Relaxed structures: BiSb3SeTe5

In a sheet of BiSb3SeTe5, every Bi atom was replaced by Sc or Ga. Each began in the structure of BiSb3SeTe5, and the atoms and the in-plane lattice relaxed within its symmetry.

A sheet of BiSb3SeTe5, relaxed in PBEsol:
10
Lattice="4.2178 0.0035 0 -0.0061 7.3231 0 0 0 20.4442" pbc="T T F"
Te -0.002 2.423 6.498
Se 2.104 6.123 6.736
Sb 2.108 1.176 8.188
Sb -0.004 4.918 8.154
Te 2.106 3.687 10.115
Te -0.006 7.297 10.186
Bi -0.002 2.444 12.185
Sb 2.104 6.116 12.193
Te 2.108 1.155 13.949
Te -0.004 4.947 13.927

A sheet of ScSb3SeTe5, relaxed in PBEsol:
10
Lattice="4.1426 0.0035 0 -0.0061 7.2379 0 0 0 20.3388" pbc="T T F"
Te -0.002 2.407 6.458
Se 2.066 6.054 6.707
Sb -0.004 4.867 8.104
Sb 2.07 1.206 8.229
Te 0 0.044 10.208
Te 2.068 3.571 10.192
Sc -0.002 2.378 11.958
Sb 2.066 6.061 12.289
Te 2.07 1.336 13.664
Te -0.004 4.655 13.784

A sheet of GaSb3SeTe5, unstable to distortion according to a learned potential, relaxed in PBEsol:
10
Lattice="4.1304 0.0035 0 -0.006 7.142 0 0 0 20.2622" pbc="T T F"
Te -0.002 2.29 6.307
Se 2.06 5.771 6.736
Sb 2.064 1.086 7.987
Sb -0.004 4.731 8.284
Te 0 0.01 10.062
Te 2.062 3.381 10.26
Sb 2.06 6.011 12.012
Ga -0.002 2.652 12.243
Te 2.064 1.376 13.526
Te -0.004 4.841 13.793
